Relaxed structures: PbTi3O8

In PbTi3O8, one Pb atom in 4 was replaced by Al, Sc or In. All runs used one cell of 48 atoms, in which the atoms and the lattice relaxed.

Al substituting for Pb in PbTi3O8 (Cmmm), 1 in 4, relaxed in PBEsol:
{"group": "Fmmm", "cell": {"a": 12.108, "b": 13.142, "c": 13.176}, "sites": [["Al", "4b", 0, 0, 0.5], ["O", "8i", 0, 0, 0.1647], ["O", "8i", 0, 0, 0.352], ["O", "16j", 0.25, 0.25, 0.0975], ["O", "16m", 0, 0.2464, 0.0902], ["O", "16n", 0.2488, 0, 0.1515], ["O", "16o", 0.1214, 0.0969, 0.5], ["O", "16o", 0.1393, 0.1034, 0], ["O", "32p", 0.1374, 0.1472, 0.2526], ["Pb", "4a", 0, 0, 0], ["Pb", "8c", 0, 0.25, 0.25], ["Ti", "8f", 0.25, 0.25, 0.25], ["Ti", "8g", 0.2393, 0, 0.5], ["Ti", "16n", 0.1259, 0, 0.2591], ["Ti", "16o", 0.1285, 0.248, 0.5]]}

Sc substituting for Pb in PbTi3O8 (Cmmm), 1 in 4, relaxed in PBEsol:
{"group": "Fmmm", "cell": {"a": 12.204, "b": 13.198, "c": 13.247}, "sites": [["O", "8i", 0, 0, 0.1611], ["O", "8i", 0, 0, 0.3424], ["O", "16j", 0.25, 0.25, 0.0976], ["O", "16m", 0, 0.2496, 0.0899], ["O", "16n", 0.249, 0, 0.1525], ["O", "16o", 0.1331, 0.0999, 0.5], ["O", "16o", 0.1372, 0.1037, 0], ["O", "32p", 0.1375, 0.1475, 0.2512], ["Pb", "4a", 0, 0, 0], ["Pb", "8c", 0, 0.25, 0.25], ["Sc", "4b", 0, 0, 0.5], ["Ti", "8f", 0.25, 0.25, 0.25], ["Ti", "8g", 0.2413, 0, 0.5], ["Ti", "16n", 0.1272, 0, 0.2545], ["Ti", "16o", 0.1293, 0.2485, 0]]}

In substituting for Pb in PbTi3O8 (Cmmm), 1 in 4, relaxed in PBEsol:
{"group": "Fmmm", "cell": {"a": 12.23, "b": 13.22, "c": 13.263}, "sites": [["In", "4b", 0, 0, 0.5], ["O", "8i", 0, 0, 0.1606], ["O", "8i", 0, 0, 0.3403], ["O", "16j", 0.25, 0.25, 0.0979], ["O", "16m", 0, 0.2495, 0.0898], ["O", "16n", 0.2497, 0, 0.3474], ["O", "16o", 0.1367, 0.1029, 0.5], ["O", "16o", 0.1377, 0.1028, 0], ["O", "32p", 0.1375, 0.1475, 0.2504], ["Pb", "4a", 0, 0, 0], ["Pb", "8c", 0, 0.25, 0.25], ["Ti", "8f", 0.25, 0.25, 0.25], ["Ti", "8g", 0.2453, 0, 0.5], ["Ti", "16n", 0.1277, 0, 0.2532], ["Ti", "16o", 0.1294, 0.2496, 0.5]]}
